Relaxed structures: TaNbW2

A uniaxial stress strained TaNbW2 along [100]. Positive strain is tensile. Indices refer to the conventional cell of the ordered crystal (P2/m). The atoms and the rest of the lattice relaxed, so that the only stress is the imposed one.

TaNbW2 (P2/m), -1% uniaxial strain along [100], relaxed in PBEsol (GPAW):
{"group": "P2/m", "cell": {"a": 2.751, "b": 4.547, "c": 5.324, "beta": 99.8}, "sites": [["Nb", "1g", 0.5, 0, 0.5], ["Ta", "1a", 0, 0, 0], ["W", "2n", 0.2537, 0.5, 0.75]]}

TaNbW2 (P2/m), -2% uniaxial strain along [100], relaxed in PBEsol (GPAW):
{"group": "P2/m", "cell": {"a": 2.724, "b": 4.565, "c": 5.34, "beta": 99.67}, "sites": [["Nb", "1g", 0.5, 0, 0.5], ["Ta", "1a", 0, 0, 0], ["W", "2n", 0.2538, 0.5, 0.75]]}

TaNbW2 (P2/m), -3% uniaxial strain along [100], relaxed in PBEsol (GPAW):
{"group": "P2/m", "cell": {"a": 2.696, "b": 4.581, "c": 5.357, "beta": 99.56}, "sites": [["Nb", "1g", 0.5, 0, 0.5], ["Ta", "1a", 0, 0, 0], ["W", "2n", 0.254, 0.5, 0.75]]}

TaNbW2 (P2/m), -3% uniaxial strain along [100], other dimensions held, relaxed in PBEsol (GPAW):
{"group": "P2/m", "cell": {"a": 2.696, "b": 4.53, "c": 5.302, "beta": 99.64}, "sites": [["Nb", "1g", 0.5, 0, 0.5], ["Ta", "1a", 0, 0, 0], ["W", "2n", 0.2538, 0.5, 0.7499]]}
